Ta3NbPt4 (Fmm2)

This crystal was modelled from NbPt (Pmma) by replacing 75% of the Nb by Ta in an ordered pattern.

Method
Structure relaxed by r2SCAN in a DFT program. Relaxed separately: PBEsol and the machine-learned potential PET-OMAD-S.

Computing times, on virtual CPUs of a shared AMD EPYC server
Method | k-points | One run
r2SCAN | 9×9×9 | 3 min on 1 CPU
PBEsol | 9×9×9 | 3 min on 1 CPU
PET-OMAD-S | n/a | under 1 s on 1 CPU
One run is the wall time to compute the 8-atom cell from scratch, at fixed geometry with those k-points, plus any analysis of its bands, orbitals and charges, which differs between methods.

The density of states is a broadened average over interpolated bands, and can be 20% or more from the value at the Fermi level itself.

Structure
data_Ta3NbPt4
_symmetry_space_group_name_H-M 'Fmm2'
_symmetry_Int_Tables_number 42
_cell_length_a 5.576
_cell_length_b 9.274
_cell_length_c 10.02
_cell_angle_alpha 90
_cell_angle_beta 90
_cell_angle_gamma 90
loop_
_atom_site_label
_atom_site_fract_x
_atom_site_fract_y
_atom_site_fract_z
Ta1 0 0 0.4669
Nb1 0 0 0.964
Ta2 0 0.2519 0.2846
Pt1 0.2487 0 0.213
Pt2 0.25 0.25 0.0369

Stability
At 0 K, r2SCAN finds no imaginary vibration at the zone centre.

Properties
Formation energy (eV/atom): r2SCAN gives −0.670, PBEsol gives −0.657, PET-OMAD-S gives −0.660
Volume per atom (Å³): r2SCAN gives 16.19, PBEsol gives 15.93, PET-OMAD-S gives 15.92
Bulk modulus (GPa): PBEsol gives 266, PET-OMAD-S gives 246
Density of states within 0.4 eV of E_F (states/eV per atom): r2SCAN gives 0.74, PBEsol gives 0.76
Shear modulus (GPa): PBEsol gives 123, PET-OMAD-S gives 108
Debye temperature from elasticity (K): PBEsol gives 341, PET-OMAD-S gives 320

It has no band gap in r2SCAN, and the states at the Fermi level are mainly Ta d and Pt d.